Relaxed structures: VRuCoPt

In VRuCoPt, a fraction x of the V atoms was replaced by Ta. Every composition used one cell of 12 atoms with 3 of these sites, and the atoms and the lattice relaxed.

VRuCoPt (P-1), relaxed in r2SCAN (our DFT code):
{"group": "P-1", "cell": {"a": 3.609, "b": 3.685, "c": 3.862, "alpha": 90.0, "beta": 90.01, "gamma": 90.01}, "sites": [["Co", "1g", 0, 0.5, 0.5], ["Pt", "1f", 0.5, 0, 0.5], ["Ru", "1e", 0.5, 0.5, 0], ["V", "1a", 0, 0, 0]]}

VRuCoPt (started in P-1), relaxed in PBEsol (our DFT code):
{"group": "P2/m", "cell": {"a": 3.605, "b": 3.668, "c": 3.832, "beta": 90.01}, "sites": [["Co", "1f", 0, 0.5, 0.5], ["Pt", "1g", 0.5, 0, 0.5], ["Ru", "1e", 0.5, 0.5, 0], ["V", "1a", 0, 0, 0]]}

VRuCoPt (started in P-1), relaxed in optPBE-vdW (VASP):
{"group": "P2/m", "cell": {"a": 3.653, "b": 3.726, "c": 3.893, "beta": 90.01}, "sites": [["Co", "1f", 0, 0.5, 0.5], ["Pt", "1g", 0.5, 0, 0.5], ["Ru", "1e", 0.5, 0.5, 0], ["V", "1a", 0, 0, 0]]}

VRuCoPt (P-1), relaxed in r2SCAN+rVV10 (our DFT code):
{"group": "P-1", "cell": {"a": 3.598, "b": 3.675, "c": 3.851, "alpha": 90.0, "beta": 90.01, "gamma": 90.01}, "sites": [["Co", "1g", 0, 0.5, 0.5], ["Pt", "1f", 0.5, 0, 0.5], ["Ru", "1e", 0.5, 0.5, 0], ["V", "1a", 0, 0, 0]]}

VRuCoPt (P-1), relaxed in HSEsol (our DFT code):
{"group": "P-1", "cell": {"a": 3.552, "b": 3.643, "c": 3.828, "alpha": 90.01, "beta": 90.01, "gamma": 90.01}, "sites": [["Co", "1g", 0, 0.5, 0.5], ["Pt", "1f", 0.5, 0, 0.5], ["Ru", "1e", 0.5, 0.5, 0], ["V", "1a", 0, 0, 0]]}

VRuCoPt (P-1), relaxed in HSE06 (our DFT code):
{"group": "P-1", "cell": {"a": 3.576, "b": 3.673, "c": 3.857, "alpha": 90.01, "beta": 90.01, "gamma": 90.01}, "sites": [["Co", "1g", 0, 0.5, 0.5], ["Pt", "1f", 0.5, 0, 0.5], ["Ru", "1e", 0.5, 0.5, 0], ["V", "1a", 0, 0, 0]]}

TaV2Ru3Co3Pt3 (P-1), relaxed in PBEsol (our DFT code):
{"group": "P-1", "cell": {"a": 5.2, "b": 5.329, "c": 6.471, "alpha": 87.45, "beta": 89.71, "gamma": 60.97}, "sites": [["Co", "1e", 0.5, 0.5, 0], ["Co", "2i", 0.1662, 0.1688, 0.3365], ["Pt", "1c", 0, 0.5, 0], ["Pt", "2i", 0.3379, 0.833, 0.6618], ["Ru", "1d", 0.5, 0, 0], ["Ru", "2i", 0.1646, 0.659, 0.3409], ["Ta", "1a", 0, 0, 0], ["V", "2i", 0.3332, 0.3335, 0.6704]]}

TaV2Ru3Co3Pt3 (P-1), relaxed in optPBE-vdW (VASP):
{"group": "P-1", "cell": {"a": 5.275, "b": 5.408, "c": 6.568, "alpha": 87.34, "beta": 89.62, "gamma": 61.04}, "sites": [["Co", "1e", 0.5, 0.5, 0], ["Co", "2i", 0.1664, 0.1685, 0.3364], ["Pt", "1c", 0, 0.5, 0], ["Pt", "2i", 0.3379, 0.8325, 0.6618], ["Ru", "1d", 0.5, 0, 0], ["Ru", "2i", 0.1639, 0.6588, 0.3412], ["Ta", "1a", 0, 0, 0], ["V", "2i", 0.3328, 0.333, 0.6704]]}

TaV2Ru3Co3Pt3 (P-1), relaxed in r2SCAN+rVV10 (our DFT code):
{"group": "P-1", "cell": {"a": 5.2, "b": 5.337, "c": 6.482, "alpha": 87.13, "beta": 89.52, "gamma": 61.15}, "sites": [["Co", "1e", 0.5, 0.5, 0], ["Co", "2i", 0.1671, 0.1672, 0.3359], ["Pt", "1c", 0, 0.5, 0], ["Pt", "2i", 0.3376, 0.8332, 0.662], ["Ru", "1d", 0.5, 0, 0], ["Ru", "2i", 0.1644, 0.6581, 0.3415], ["Ta", "1a", 0, 0, 0], ["V", "2i", 0.3361, 0.3325, 0.6713]]}

TaV2Ru3Co3Pt3 (P-1), relaxed in HSEsol (our DFT code):
{"group": "P-1", "cell": {"a": 5.15, "b": 5.293, "c": 6.428, "alpha": 86.88, "beta": 89.42, "gamma": 61.27}, "sites": [["Co", "1e", 0.5, 0.5, 0], ["Co", "2i", 0.1661, 0.1675, 0.3355], ["Pt", "1c", 0, 0.5, 0], ["Pt", "2i", 0.3388, 0.8312, 0.6615], ["Ru", "1d", 0.5, 0, 0], ["Ru", "2i", 0.1601, 0.6575, 0.3425], ["Ta", "1a", 0, 0, 0], ["V", "2i", 0.33, 0.3327, 0.67]]}

TaV2Ru3Co3Pt3 (P-1), relaxed in HSE06 (our DFT code):
{"group": "P-1", "cell": {"a": 5.191, "b": 5.33, "c": 6.476, "alpha": 86.86, "beta": 89.34, "gamma": 61.31}, "sites": [["Co", "1e", 0.5, 0.5, 0], ["Co", "2i", 0.1661, 0.1674, 0.3354], ["Pt", "1c", 0, 0.5, 0], ["Pt", "2i", 0.3389, 0.8307, 0.6616], ["Ru", "1d", 0.5, 0, 0], ["Ru", "2i", 0.1591, 0.6577, 0.3425], ["Ta", "1a", 0, 0, 0], ["V", "2i", 0.328, 0.3325, 0.6696]]}

Ta2VRu3Co3Pt3 (P-1), relaxed in PBEsol (our DFT code):
{"group": "P-1", "cell": {"a": 5.249, "b": 5.376, "c": 6.53, "alpha": 87.62, "beta": 89.87, "gamma": 60.9}, "sites": [["Co", "1d", 0.5, 0, 0], ["Co", "2i", 0.1687, 0.6643, 0.329], ["Pt", "1a", 0, 0, 0], ["Pt", "2i", 0.3378, 0.3329, 0.6714], ["Ru", "1c", 0, 0.5, 0], ["Ru", "2i", 0.3418, 0.8257, 0.6745], ["Ta", "2i", 0.1634, 0.1659, 0.3383], ["V", "1e", 0.5, 0.5, 0]]}

Ta2VRu3Co3Pt3 (P-1), relaxed in r2SCAN+rVV10 (our DFT code):
{"group": "P-1", "cell": {"a": 5.249, "b": 5.394, "c": 6.541, "alpha": 87.44, "beta": 89.94, "gamma": 60.89}, "sites": [["Co", "1h", 0.5, 0.5, 0.5], ["Co", "2i", 0.1669, 0.1649, 0.8294], ["Pt", "1g", 0, 0.5, 0.5], ["Pt", "2i", 0.3295, 0.8327, 0.1712], ["Ru", "1f", 0.5, 0, 0.5], ["Ru", "2i", 0.1676, 0.6749, 0.8252], ["Ta", "2i", 0.3288, 0.3343, 0.1614], ["V", "1b", 0, 0, 0.5]]}

Ta2VRu3Co3Pt3 (P-1), relaxed in HSEsol (our DFT code):
{"group": "P-1", "cell": {"a": 5.202, "b": 5.351, "c": 6.49, "alpha": 87.18, "beta": 89.8, "gamma": 61.03}, "sites": [["Co", "1h", 0.5, 0.5, 0.5], ["Co", "2i", 0.1678, 0.1647, 0.83], ["Pt", "1g", 0, 0.5, 0.5], ["Pt", "2i", 0.3294, 0.8326, 0.1711], ["Ru", "1f", 0.5, 0, 0.5], ["Ru", "2i", 0.1681, 0.676, 0.8243], ["Ta", "2i", 0.328, 0.3345, 0.1615], ["V", "1b", 0, 0, 0.5]]}

TaRuCoPt (P2/m), relaxed in r2SCAN (our DFT code):
{"group": "P2/m", "cell": {"a": 3.741, "b": 3.768, "c": 3.95, "beta": 90.01}, "sites": [["Co", "1g", 0.5, 0, 0.5], ["Pt", "1f", 0, 0.5, 0.5], ["Ru", "1e", 0.5, 0.5, 0], ["Ta", "1a", 0, 0, 0]]}

TaRuCoPt (P2/m), relaxed in PBEsol (our DFT code):
{"group": "P2/m", "cell": {"a": 3.722, "b": 3.766, "c": 3.921, "beta": 90.02}, "sites": [["Co", "1g", 0.5, 0, 0.5], ["Pt", "1f", 0, 0.5, 0.5], ["Ru", "1e", 0.5, 0.5, 0], ["Ta", "1a", 0, 0, 0]]}

TaRuCoPt (P2/m), relaxed in r2SCAN+rVV10 (our DFT code):
{"group": "P2/m", "cell": {"a": 3.73, "b": 3.758, "c": 3.938, "beta": 90.01}, "sites": [["Co", "1g", 0.5, 0, 0.5], ["Pt", "1f", 0, 0.5, 0.5], ["Ru", "1e", 0.5, 0.5, 0], ["Ta", "1a", 0, 0, 0]]}

TaRuCoPt (P2/m), relaxed in HSEsol (our DFT code):
{"group": "P2/m", "cell": {"a": 3.706, "b": 3.721, "c": 3.916, "beta": 90.01}, "sites": [["Co", "1g", 0.5, 0, 0.5], ["Pt", "1f", 0, 0.5, 0.5], ["Ru", "1e", 0.5, 0.5, 0], ["Ta", "1a", 0, 0, 0]]}

TaRuCoPt (P2/m), relaxed in HSE06 (our DFT code):
{"group": "P2/m", "cell": {"a": 3.737, "b": 3.743, "c": 3.945, "beta": 90.01}, "sites": [["Co", "1g", 0.5, 0, 0.5], ["Pt", "1f", 0, 0.5, 0.5], ["Ru", "1e", 0.5, 0.5, 0], ["Ta", "1a", 0, 0, 0]]}
